Crystal record: Cu3Se2Te (P3m1)

The starting structure is that of CuSe (P6_3/mmc), with 1/3 of the Se replaced by Te in one ordered arrangement.

Structure relaxed by PBEsol in the program VASP. Relaxed separately: the machine-learned potential PET-OMAD-S.

Computing times, on virtual CPUs of a shared server
Method | k-points | One run
PBEsol (VASP) | 10×10×2 | 3.1 min on 6 CPUs
PET-OMAD-S | n/a | under 1 s on 1 CPU
One run is the wall time to compute the 12-atom cell from scratch, at fixed geometry with those k-points, plus any analysis of its bands, orbitals and charges, which differs between methods.

A machine-learned potential finds that this structure, once disturbed, distorts and gains at least 9 meV per atom. The density of states is a broadened average over interpolated bands, and can be 20% or more from the value at the Fermi level itself. The k-mesh alone can make changes of about 3% in the density of states, so its trend here is hardly resolved.

Trigonal, P3m1 (No. 156), with a = 3.969 Å, c = 17.891 Å
Cu 1a (0, 0, 0.2229), 1c (2/3, 1/3, 0.8005), 1a (0, 0, 0.5918), 1c (2/3, 1/3, 0.1212), 1c (2/3, 1/3, 0.3912), 1a (0, 0, 0.8784)
Se 1c (2/3, 1/3, 0.2565), 1b (1/3, 2/3, 0.5614), 1b (1/3, 2/3, 0.0815), 1b (1/3, 2/3, 0.4248)
Te 1a (0, 0, 0.7361), 1b (1/3, 2/3, 0.9337)

Property | PBEsol | PET-OMAD-S
Formation energy (eV/atom) | −0.074 | −0.061
Volume per atom (Å³) | 20.34 | 20.34
Density of states within 0.4 eV of E_F (states/eV per atom) | 0.34 | n/a

It has no band gap in PBEsol, and the states at the Fermi level are mainly Cu d and Se p.

At 0 K, PET-OMAD-S finds it unstable, with imaginary vibration at the zone centre (down to 35i cm⁻¹).